Computed properties of VMoB4 (P-6m2)

VMoB4 was modelled from WMoB4 (P-6m2; itself made from WB2 by substitution) by replacing W by V.

Method
VASP relaxed the cell in PBE, with PBE PAW potentials (B, V_sv, Mo_sv), a 520 eV cutoff, Gaussian smearing of 0.1 eV. A copy was also relaxed with the machine-learned potential PET-OMat-S.

Computing times, on virtual CPUs of a shared server
Method | k-points | One run
PBE (VASP) | 13×13×3 | 2.8 min on 1 CPU
TPSS (VASP) | 13×13×3 | 6.4 min on 2 CPUs
PET-OMat-S | n/a | under 1 s on 1 CPU
One run is the wall time to compute the 12-atom cell from scratch, at fixed geometry with those k-points, plus any analysis of its bands, orbitals and charges, which differs between methods.

The density of states is a broadened average over interpolated bands, and can be 20% or more from the value at the Fermi level itself.

Structure
The crystal is hexagonal (P-6m2). Its primitive cell in extended XYZ format, in Å:
12
Lattice="2.9803 0 0 -1.4902 2.581 0 0 0 13.7098" pbc="T T T"
B 0 0 3.827
B 0 1.721 3.237
B 1.49 0.86 0
B 0 0 9.883
B 0 1.721 0
B 0 1.721 10.473
B 0 0 6.855
B 1.49 0.86 6.855
Mo 0 0 12.102
Mo 0 0 1.608
V 0 1.721 5.367
V 0 1.721 8.343

Properties
Property | Method and value
Formation energy (eV/atom) | PBE gives −0.542, PET-OMat-S gives −0.522
Volume per atom (Å³) | PBE gives 8.79, PET-OMat-S gives 8.80
Bulk modulus (GPa) | PET-OMat-S gives 279
Density of states within 0.4 eV of E_F (states/eV per atom) | PBE gives 0.32

It has no band gap in PBE, and the states at the Fermi level are mainly V d and Mo d.

Stability
At 0 K, PET-OMat-S finds no imaginary vibration in a supercell of 48 atoms.